Crystal record: ScTe2As3Se (R3m)

ScTe2As3Se was built from ScTe2Bi3Se (R3m; itself made from Bi4Te3 by substitution) by replacing Bi by As.

The DFT code relaxed the cell in PBE+D3(BJ), with the DFT code's soft PAW datasets, plane waves to 420 eV, Gaussian smearing of 0.1 eV.

Computing times, on virtual CPUs of a shared Intel Xeon (Granite Rapids) server
Method | k-points | One run
PBE+D3(BJ) | 12×12×12 | 4.9 min on 2 CPUs
One run is the wall time to compute the 7-atom cell from scratch, at fixed geometry with those k-points, plus any analysis of its bands, orbitals and charges, which differs between methods.

The cell's proportions changed by 27% as it relaxed.

The crystal is trigonal, R3m (No. 160, hexagonal axes), with a = 3.948 Å, c = 36.745 Å. Its sites are Sc 3a (0, 0, 0.1502); Se 3a (0, 0, 0.5733); Te 3a (0, 0, 0.0011), 3a (0, 0, 0.4315); As 3a (0, 0, 0.2776), 3a (0, 0, 0.7116), 3a (0, 0, 0.8547). Sc has 3 As at 2.67 and 3 Te at 2.97 Å.

Formation energy (eV/atom): PBE+D3(BJ) gives −0.246
Volume per atom (Å³): PBE+D3(BJ) gives 23.62

It has no band gap in PBE+D3(BJ).